Relaxed structures: Ba2LaAcO4I2

The Ba and Ac atoms of Ba2LaAcO4I2 were arranged in different patterns on the sites that they share. All patterns used one cell of 20 atoms with 6 of these sites, and the atoms and the lattice relaxed.

Ba2LaAcO4I2 (Pm), Amm2 order with 53% unlike pairs, relaxed in HSE06 (VASP):
{"group": "Pm", "cell": {"a": 6.093, "b": 6.094, "c": 7.843, "beta": 112.82}, "sites": [["Ac", "1b", 0.8318, 0.5, 0.6633], ["Ba", "1a", 0.9991, 0, 0.9984], ["Ba", "1b", 0.4987, 0.5, 0.9976], ["I", "1a", 0.6683, 0, 0.3371], ["I", "1b", 0.168, 0.5, 0.3364], ["La", "1a", 0.34, 0, 0.6796], ["O", "2c", 0.1564, 0.2474, 0.8073], ["O", "2c", 0.6511, 0.2474, 0.8073]]}

Ba2LaAcO4I2 (Pm), Amm2 order with 53% unlike pairs, relaxed in PBEsol (VASP):
{"group": "Pm", "cell": {"a": 6.029, "b": 6.029, "c": 7.659, "beta": 113.17}, "sites": [["Ac", "1b", 0.8285, 0.5, 0.657], ["Ba", "1a", 0.0016, 0, 0.0033], ["Ba", "1b", 0.5011, 0.5, 0.0024], ["I", "1a", 0.6694, 0, 0.3388], ["I", "1b", 0.1691, 0.5, 0.3381], ["La", "1a", 0.3366, 0, 0.6731], ["O", "2c", 0.1563, 0.2474, 0.8073], ["O", "2c", 0.651, 0.2474, 0.8073]]}

Ba2LaAcO4I2 (Pm), Amm2 order with 53% unlike pairs, relaxed in r2SCAN (VASP):
{"group": "Pm", "cell": {"a": 6.108, "b": 6.108, "c": 7.792, "beta": 113.07}, "sites": [["Ac", "1b", 0.8305, 0.5, 0.661], ["Ba", "1a", 0.0008, 0, 0.0016], ["Ba", "1b", 0.5003, 0.5, 0.0007], ["I", "1a", 0.6681, 0, 0.3363], ["I", "1b", 0.1677, 0.5, 0.3356], ["La", "1a", 0.3388, 0, 0.6776], ["O", "2c", 0.1563, 0.2474, 0.8072], ["O", "2c", 0.651, 0.2473, 0.8072]]}

Ba2AcLaO4I2 (Pm), Amm2 order with 76% unlike pairs, relaxed in HSE06 (VASP):
{"group": "Pm", "cell": {"a": 6.209, "b": 6.123, "c": 7.816, "beta": 113.34}, "sites": [["Ac", "1b", 0.5113, 0.5, 0.0222], ["Ba", "1a", 0.001, 0, 0.0017], ["Ba", "1b", 0.1762, 0.5, 0.3529], ["I", "1a", 0.337, 0, 0.6733], ["I", "1b", 0.8402, 0.5, 0.6804], ["La", "1a", 0.6577, 0, 0.316], ["O", "2c", 0.3585, 0.2473, 0.1779], ["O", "2c", 0.8194, 0.2473, 0.178]]}

Ba2AcLaO4I2 (Pm), Amm2 order with 76% unlike pairs, relaxed in PBEsol (VASP):
{"group": "Pm", "cell": {"a": 6.13, "b": 6.053, "c": 7.614, "beta": 113.73}, "sites": [["Ac", "1b", 0.5078, 0.5, 0.0155], ["Ba", "1a", 0.9982, 0, 0.9964], ["Ba", "1b", 0.1792, 0.5, 0.3584], ["I", "1a", 0.3367, 0, 0.6733], ["I", "1b", 0.839, 0.5, 0.6779], ["La", "1a", 0.6616, 0, 0.3233], ["O", "2c", 0.3575, 0.2473, 0.1784], ["O", "2c", 0.8209, 0.2473, 0.1784]]}

Ba2AcLaO4I2 (Pm), Amm2 order with 76% unlike pairs, relaxed in r2SCAN (VASP):
{"group": "Pm", "cell": {"a": 6.217, "b": 6.133, "c": 7.748, "beta": 113.65}, "sites": [["Ac", "1b", 0.5097, 0.5, 0.0193], ["Ba", "1a", 0.9995, 0, 0.999], ["Ba", "1b", 0.178, 0.5, 0.3561], ["I", "1a", 0.3362, 0, 0.6725], ["I", "1b", 0.8395, 0.5, 0.6789], ["La", "1a", 0.6597, 0, 0.3194], ["O", "2c", 0.3585, 0.2473, 0.1783], ["O", "2c", 0.8198, 0.2473, 0.1783]]}

Ba2AcLaO4I2 (Pm), Amm2 order with 71% unlike pairs, relaxed in HSE06 (VASP):
{"group": "Pm", "cell": {"a": 6.12, "b": 6.21, "c": 7.796, "beta": 113.08}, "sites": [["Ac", "1a", 0.9891, 0, 0.9783], ["Ba", "1b", 0.4988, 0.5, 0.9978], ["Ba", "1b", 0.8235, 0.5, 0.6467], ["I", "1a", 0.6618, 0, 0.3241], ["I", "1b", 0.1609, 0.5, 0.322], ["La", "1a", 0.3423, 0, 0.6843], ["O", "2c", 0.1638, 0.2306, 0.8221], ["O", "2c", 0.6584, 0.2306, 0.8221]]}

Ba2AcLaO4I2 (Pm), Amm2 order with 71% unlike pairs, relaxed in PBEsol (VASP):
{"group": "Pm", "cell": {"a": 6.051, "b": 6.133, "c": 7.596, "beta": 113.47}, "sites": [["Ac", "1a", 0.9925, 0, 0.985], ["Ba", "1b", 0.5015, 0.5, 0.0029], ["Ba", "1b", 0.8207, 0.5, 0.6413], ["I", "1a", 0.6627, 0, 0.3252], ["I", "1b", 0.1618, 0.5, 0.3235], ["La", "1a", 0.3384, 0, 0.6769], ["O", "2c", 0.1635, 0.2317, 0.8217], ["O", "2c", 0.6581, 0.2317, 0.8217]]}

Ba2AcLaO4I2 (started in Pm), Amm2 order with 71% unlike pairs, relaxed in r2SCAN (VASP):
{"group": "Amm2", "cell": {"a": 6.219, "b": 6.131, "c": 14.193}, "sites": [["Ac", "2a", 0, 0, 0.0094], ["Ba", "2b", 0.5, 0, 0.1782], ["Ba", "2b", 0.5, 0, 0.4998], ["I", "2a", 0, 0, 0.3374], ["I", "2b", 0.5, 0, 0.8384], ["La", "2a", 0, 0, 0.6595], ["O", "8f", 0.2307, 0.2473, 0.5891]]}

Ba2AcLaO4I2 (Cm), relaxed in PBEsol (VASP):
{"group": "Cm", "cell": {"a": 12.16, "b": 12.115, "c": 7.617, "beta": 113.28}, "sites": [["Ac", "2a", 0.1653, 0.5, 0.6529], ["Ac", "2a", 0.4969, 0, 0.9866], ["Ba", "2a", 0.1599, 0, 0.6465], ["Ba", "2a", 0.4996, 0.5, 0.9996], ["Ba", "4b", 0.2506, 0.2494, 0.0039], ["I", "2a", 0.3263, 0.5, 0.3277], ["I", "2a", 0.3383, 0, 0.331], ["I", "4b", 0.0826, 0.2557, 0.3328], ["La", "4b", 0.4192, 0.2517, 0.6745], ["O", "4b", 0.0718, 0.1336, 0.8154], ["O", "4b", 0.0753, 0.38, 0.8138], ["O", "4b", 0.3245, 0.3737, 0.8017], ["O", "4b", 0.3433, 0.1268, 0.8273]]}

Ba2AcLaO4I2 (Cm), relaxed in r2SCAN (VASP):
{"group": "Cm", "cell": {"a": 12.323, "b": 12.275, "c": 7.751, "beta": 113.16}, "sites": [["Ac", "2a", 0.1665, 0.5, 0.6566], ["Ac", "2a", 0.4961, 0, 0.9828], ["Ba", "2a", 0.1604, 0, 0.6493], ["Ba", "2a", 0.4992, 0.5, 0.998], ["Ba", "4b", 0.2501, 0.2493, 0.0017], ["I", "2a", 0.3266, 0.5, 0.3258], ["I", "2a", 0.3369, 0, 0.3294], ["I", "4b", 0.0824, 0.2549, 0.332], ["La", "4b", 0.4202, 0.252, 0.6787], ["O", "4b", 0.0713, 0.1341, 0.8156], ["O", "4b", 0.0753, 0.3804, 0.8138], ["O", "4b", 0.3243, 0.3738, 0.8013], ["O", "4b", 0.3441, 0.1268, 0.8276]]}
